Relaxed structures: Ga2S2Te

In Ga2S2Te, every Ga atom was replaced by B or Y. Each began in the structure of Ga2S2Te, and the atoms and the lattice relaxed within its symmetry.

Ga2S2Te (I41md), relaxed in PBE (VASP):
{"group": "I4_1md", "cell": {"a": 7.225, "c": 10.351}, "sites": [["Ga", "8b", 0, 0.2221, 0.9107], ["S", "8b", 0, 0.2609, 0.1336], ["Te", "4a", 0, 0, 0.5029]]}

Ga2S2Te (I41md), relaxed in revTPSS (VASP):
{"group": "I4_1md", "cell": {"a": 7.1, "c": 10.193}, "sites": [["Ga", "8b", 0, 0.2227, 0.9107], ["S", "8b", 0, 0.2573, 0.1352], ["Te", "4a", 0, 0, 0.4997]]}

Y2S2Te (I41md), unstable to distortion according to a learned potential, relaxed in revTPSS (VASP):
{"group": "I4_1md", "cell": {"a": 7.63, "c": 12.836}, "sites": [["S", "8b", 0, 0.2622, 0.1243], ["Te", "4a", 0, 0, 0.5038], ["Y", "8b", 0, 0.2368, 0.9196]]}
